LaAuGa (P63/mmc)

This crystal was modelled from LaAuGe (P63mc) by replacing Ge by Ga.

We optimised the atoms and lattice with plane-wave r2SCAN in our DFT code, keeping the symmetry. For comparison we relaxed it with PBEsol (our DFT code).

Computing times, on virtual CPUs of a shared Intel Xeon (Granite Rapids) server
Method | k-points | One run
r2SCAN (our DFT code) | 9×9×5 | 57 s on 1 CPU
r2SCAN (VASP) | 9×9×5 | not given
PBEsol (our DFT code) | 9×9×5 | 68 s on 1 CPU
r2SCAN+D3(BJ)-ATM (our DFT code) | 9×9×5 | 26 s on 1 CPU
One run is the wall time to compute the 6-atom cell from scratch, at fixed geometry with those k-points, plus any analysis of its bands, orbitals and charges, which differs between methods.

A machine-learned potential finds that this structure, once disturbed, distorts and gains at least 20 meV per atom. The plasma energy is the unscreened one, from the bands' slopes on the Fermi surface, which was sampled on a fine grid of its own, and not on the k-mesh. It is not the plasmon's energy, which is shifted by transitions between bands. Among metals that have been measured, Drude fits to optical data mostly come within 10% of such values for simple and noble metals. They are up to about 40% lower for transition metals and their compounds, and lower still for strongly correlated ones. The mean over directions is a root mean square. Spin-orbit coupling can matter with Au: in tests on metals with 5d elements, it lowered the plasma energy by 5% typically and 17% at most. The product ρλ of resistivity and mean free path follows from the Fermi surface alone, which was sampled on a fine grid of its own, and not on the k-mesh. It assumes one mean free path λ for all electrons, and gives neither ρ nor λ by itself. The smaller it is, the less resistivity a thin film's or wire's surfaces add. As a guide to real films it is rough: among metals that have been measured, fits to resistivity against thickness match it for some, and are larger for most, at times tenfold. The mean over directions is a harmonic one. Spin-orbit coupling can matter with Au: in tests on W and Pt, it raised ρλ by 10 to 25%.

Formation energy (eV/atom): r2SCAN gives −0.852, PBEsol gives −0.780
Volume per atom (Å³): r2SCAN gives 23.79, PBEsol gives 22.76
Drude plasma energy (mean over directions), in eV: PBEsol gives 4.35
Resistivity times mean free path, ρλ (mean over directions), in 10⁻¹⁶ Ω m²: PBEsol gives 13.5

It has no band gap in r2SCAN. r2SCAN in the program GPAW has no result, as it didn't converge within the allowed steps.

At 0 K, PBEsol finds no imaginary vibration at the zone centre, though the machine-learned potential PET-OMat-S finds it unstable, with imaginary vibration in a supercell of 48 atoms (down to 43i cm⁻¹).

The crystal is hexagonal (P63/mmc). Its primitive cell in JSON:
{"lattice_angstrom": [[4.6029, 0.0, 0.0], [-2.3014, 3.9862, 0.0], [0.0, 0.0, 7.7793]], "species": ["Ga", "Ga", "La", "La", "Au", "Au"], "fractional": [[0.3333, 0.6667, 0.7624], [0.6667, 0.3333, 0.2624], [0.0, 0.0, 0.0124], [0.0, 0.0, 0.5124], [0.6667, 0.3333, 0.7624], [0.3333, 0.6667, 0.2624]]}